Relaxed structures: Nb3C2

Films of Nb3C2 with (0001) faces were cut to different thicknesses. Each has the bulk's composition, and bare surfaces. The in-plane lattice was held at the bulk's, and all atoms relaxed.

Nb3C2 (R-3c), relaxed in PBEsol:
{"group": "R-3c", "cell": {"a": 5.433, "c": 14.955}, "sites": [["C", "12c", 0, 0, 0.1595], ["Nb", "18e", 0, 0.3243, 0.75]]}

Nb3C2 (R-3c), relaxed in r2SCAN+SOC:
{"group": "R-3c", "cell": {"a": 5.475, "c": 15.037}, "sites": [["C", "12c", 0, 0, 0.1591], ["Nb", "18e", 0, 0.3245, 0.75]]}

The (0001) surface of Nb3C2 (R-3c), 7.5 Å film, relaxed in r2SCAN:
15
Lattice="5.4756 0 0 -2.7378 4.742 0 0 0 20.2636" pbc="T T F"
C 0 3.161 6.831
Nb 1.844 0.034 7.669
Nb 4.524 1.579 7.669
Nb 1.846 3.128 7.669
C 0 0 8.777
C 2.738 1.581 8.972
Nb 3.691 0 10.132
Nb 0.892 1.545 10.132
Nb -1.846 3.197 10.132
C 0 3.161 11.292
C 0 0 11.486
Nb -0.892 1.614 12.595
Nb 1.786 3.163 12.595
Nb -0.894 4.708 12.595
C 2.738 1.581 13.433

The (0001) surface of Nb3C2 (R-3c), 7.5 Å film, relaxed in PBEsol:
15
Lattice="5.4328 0 0 -2.7164 4.705 0 0 0 20.2636" pbc="T T F"
C 0 3.137 6.834
Nb 1.82 0.036 7.683
Nb 4.492 1.558 7.683
Nb 1.838 3.111 7.683
C 0 0 8.803
C 2.716 1.568 8.965
Nb 3.659 0 10.132
Nb 0.887 1.536 10.132
Nb -1.829 3.168 10.132
C 0 3.137 11.299
C 0 0 11.461
Nb -0.879 1.594 12.581
Nb 1.775 3.147 12.581
Nb -0.896 4.669 12.581
C 2.716 1.568 13.43

The (0001) surface of Nb3C2 (R-3c), 7.5 Å film, relaxed in r2SCAN+SOC:
15
Lattice="5.4753 0 0 -2.7376 4.7417 0 0 0 20.2636" pbc="T T F"
C 0 3.161 6.827
Nb 1.845 0.034 7.669
Nb 4.523 1.581 7.669
Nb 1.845 3.127 7.669
C 0 0 8.776
C 2.738 1.581 8.972
Nb 3.691 0 10.132
Nb 0.892 1.545 10.132
Nb -1.846 3.197 10.132
C 0 3.161 11.292
C 0 0 11.488
Nb -0.893 1.615 12.594
Nb 1.786 3.161 12.594
Nb -0.893 4.708 12.594
C 2.738 1.581 13.436

The (0001) surface of Nb3C2 (R-3c), 10.0 Å film, relaxed in r2SCAN:
20
Lattice="5.4756 0 0 -2.7378 4.742 0 0 0 22.7561" pbc="T T F"
C 0 3.161 6.766
Nb 1.883 0.016 7.696
Nb 4.521 1.622 7.696
Nb 1.81 3.104 7.696
C 0 0 8.72
C 2.738 1.581 8.991
Nb 0.875 1.551 10.101
Nb -1.832 3.208 10.101
Nb 0.957 4.724 10.101
C 0 3.161 11.281
C 0 0 11.475
Nb -0.875 1.61 12.655
Nb 1.781 3.179 12.655
Nb -0.906 4.695 12.655
C 2.738 1.581 13.765
C 0 3.161 14.036
Nb 3.665 0.058 15.06
Nb 0.955 1.539 15.06
Nb 3.593 3.146 15.06
C 0 0 15.99

The (0001) surface of Nb3C2 (R-3c), 10.0 Å film, relaxed in PBEsol:
20
Lattice="5.4328 0 0 -2.7164 4.705 0 0 0 22.7561" pbc="T T F"
C 0 3.137 6.781
Nb 1.842 0.015 7.705
Nb 4.499 1.588 7.705
Nb 1.809 3.102 7.705
C 0 0 8.789
C 2.716 1.568 8.973
Nb 0.876 1.537 10.113
Nb -1.824 3.178 10.113
Nb 0.948 4.695 10.113
C 0 3.137 11.279
C 0 0 11.478
Nb -0.876 1.6 12.643
Nb 1.769 3.146 12.643
Nb -0.893 4.663 12.643
C 2.716 1.568 13.783
C 0 3.137 13.967
Nb 3.624 0.034 15.052
Nb 0.934 1.549 15.052
Nb 3.591 3.121 15.052
C 0 0 15.975

The (0001) surface of Nb3C2 (R-3c), 10.0 Å film, relaxed in r2SCAN+SOC:
20
Lattice="5.4753 0 0 -2.7376 4.7417 0 0 0 22.7561" pbc="T T F"
C 0 3.161 6.763
Nb 1.884 0.015 7.696
Nb 4.52 1.624 7.696
Nb 1.809 3.102 7.696
C 0 0 8.716
C 2.738 1.581 8.991
Nb 0.874 1.551 10.1
Nb -1.831 3.209 10.1
Nb 0.957 4.723 10.1
C 0 3.161 11.282
C 0 0 11.474
Nb -0.874 1.61 12.656
Nb 1.78 3.18 12.656
Nb -0.906 4.694 12.656
C 2.738 1.581 13.765
C 0 3.161 14.04
Nb 3.666 0.059 15.06
Nb 0.955 1.537 15.06
Nb 3.591 3.146 15.06
C 0 0 15.993

The (0001) surface of Nb3C2 (R-3c), 12.5 Å film, relaxed in r2SCAN:
25
Lattice="5.4756 0 0 -2.7378 4.742 0 0 0 25.2486" pbc="T T F"
C 0 3.161 6.796
Nb 1.857 0.022 7.674
Nb 4.528 1.597 7.674
Nb 1.829 3.123 7.674
C 0 0 8.758
C 2.738 1.581 8.967
Nb 3.696 0 10.109
Nb 0.89 1.541 10.109
Nb -1.848 3.201 10.109
C 0 3.161 11.264
C 0 0 11.476
Nb -0.892 1.616 12.624
Nb 1.785 3.161 12.624
Nb -0.892 4.707 12.624
C 2.738 1.581 13.772
C 0 3.161 13.984
Nb 3.627 0.04 15.139
Nb 0.958 1.581 15.139
Nb 3.628 3.122 15.139
C 0 0 16.282
C 2.738 1.581 16.491
Nb -0.881 1.558 17.575
Nb 1.829 3.2 17.575
Nb -0.948 4.726 17.575
C 0 3.161 18.453

The (0001) surface of Nb3C2 (R-3c), 12.5 Å film, relaxed in PBEsol:
25
Lattice="5.4328 0 0 -2.7164 4.705 0 0 0 25.2486" pbc="T T F"
C 0 3.137 6.814
Nb 1.83 0.023 7.701
Nb 4.498 1.574 7.701
Nb 1.821 3.109 7.701
C 0 0 8.805
C 2.716 1.568 8.971
Nb 3.666 0.001 10.125
Nb 0.885 1.53 10.125
Nb 3.599 3.174 10.125
C 0 3.137 11.279
C 0 0 11.479
Nb -0.885 1.604 12.624
Nb 1.77 3.137 12.624
Nb -0.885 4.67 12.624
C 2.716 1.568 13.769
C 0 3.137 13.97
Nb 3.601 0.039 15.124
Nb 0.949 1.567 15.124
Nb 3.599 3.099 15.124
C 0 0 16.278
C 2.716 1.568 16.444
Nb -0.886 1.545 17.548
Nb 1.821 3.165 17.548
Nb -0.935 4.7 17.548
C 0 3.137 18.435

The (0001) surface of Nb3C2 (R-3c), 12.5 Å film, relaxed in r2SCAN+SOC:
25
Lattice="5.4753 0 0 -2.7376 4.7417 0 0 0 25.2486" pbc="T T F"
C 0 3.161 6.79
Nb 1.86 0.022 7.675
Nb 4.526 1.6 7.675
Nb 1.826 3.12 7.675
C 0 0 8.751
C 2.738 1.581 8.968
Nb 0.888 1.541 10.108
Nb -1.847 3.202 10.108
Nb 0.959 4.74 10.108
C 0 3.161 11.264
C 0 0 11.475
Nb -0.892 1.616 12.624
Nb 1.784 3.161 12.624
Nb -0.892 4.706 12.624
C 2.738 1.581 13.774
C 0 3.161 13.985
Nb 3.626 0.039 15.14
Nb 0.959 1.582 15.14
Nb 3.628 3.121 15.14
C 0 0 16.28
C 2.738 1.581 16.497
Nb -0.877 1.559 17.573
Nb 1.826 3.203 17.573
Nb -0.949 4.722 17.573
C 0 3.161 18.459

The (0001) surface of Nb3C2 (R-3c), 15.0 Å film, relaxed in r2SCAN:
30
Lattice="5.4756 0 0 -2.7378 4.742 0 0 0 27.7411" pbc="T T F"
C 0 3.161 6.78
Nb 1.866 0.023 7.671
Nb 4.522 1.605 7.671
Nb 1.824 3.114 7.671
C 0 0 8.734
C 2.738 1.581 8.97
Nb 0.885 1.543 10.098
Nb -1.844 3.204 10.098
Nb 0.959 4.737 10.098
C 0 3.161 11.254
C 0 0 11.468
Nb -0.884 1.615 12.627
Nb 1.781 3.169 12.627
Nb -0.897 4.7 12.627
C 2.738 1.581 13.763
C 0 3.161 13.978
Nb 3.635 0.042 15.114
Nb 0.957 1.573 15.114
Nb 3.622 3.127 15.114
C 0 0 16.273
C 2.738 1.581 16.487
Nb 1.779 0.005 17.643
Nb 4.581 1.538 17.643
Nb 1.853 3.199 17.643
C 0 3.161 18.771
C 0 0 19.007
Nb 0.913 1.628 20.07
Nb -1.785 3.137 20.07
Nb 0.871 4.719 20.07
C 2.738 1.581 20.961

The (0001) surface of Nb3C2 (R-3c), 15.0 Å film, relaxed in PBEsol:
30
Lattice="5.4328 0 0 -2.7164 4.705 0 0 0 27.7411" pbc="T T F"
C 0 3.137 6.806
Nb 1.837 0.024 7.701
Nb 4.494 1.579 7.701
Nb 1.819 3.103 7.701
C 0 0 8.794
C 2.716 1.568 8.977
Nb 0.882 1.531 10.121
Nb -1.831 3.176 10.121
Nb 0.95 4.703 10.121
C 0 3.137 11.274
C 0 0 11.48
Nb -0.879 1.604 12.631
Nb 1.766 3.142 12.631
Nb -0.887 4.664 12.631
C 2.716 1.568 13.772
C 0 3.137 13.969
Nb 3.604 0.041 15.11
Nb 0.95 1.563 15.11
Nb 3.595 3.1 15.11
C 0 0 16.261
C 2.716 1.568 16.467
Nb 1.767 0.002 17.62
Nb 4.548 1.529 17.62
Nb 1.835 3.174 17.62
C 0 3.137 18.764
C 0 0 18.947
Nb 0.898 1.602 20.04
Nb -1.778 3.126 20.04
Nb 0.88 4.681 20.04
C 2.716 1.568 20.935

The (0001) surface of Nb3C2 (R-3c), 15.0 Å film, relaxed in r2SCAN+SOC:
30
Lattice="5.4753 0 0 -2.7376 4.7417 0 0 0 27.7411" pbc="T T F"
C 0 3.161 6.777
Nb 1.868 0.022 7.672
Nb 4.522 1.607 7.672
Nb 1.823 3.113 7.672
C 0 0 8.731
C 2.738 1.581 8.97
Nb 0.884 1.543 10.098
Nb -1.843 3.204 10.098
Nb 0.959 4.736 10.098
C 0 3.161 11.254
C 0 0 11.467
Nb -0.884 1.615 12.627
Nb 1.781 3.169 12.627
Nb -0.897 4.7 12.627
C 2.738 1.581 13.763
C 0 3.161 13.978
Nb 3.634 0.042 15.114
Nb 0.957 1.573 15.114
Nb 3.622 3.127 15.114
C 0 0 16.274
C 2.738 1.581 16.487
Nb 1.779 0.006 17.643
Nb 4.581 1.538 17.643
Nb 1.853 3.198 17.643
C 0 3.161 18.771
C 0 0 19.01
Nb 0.915 1.629 20.069
Nb -1.784 3.135 20.069
Nb 0.869 4.719 20.069
C 2.738 1.581 20.965
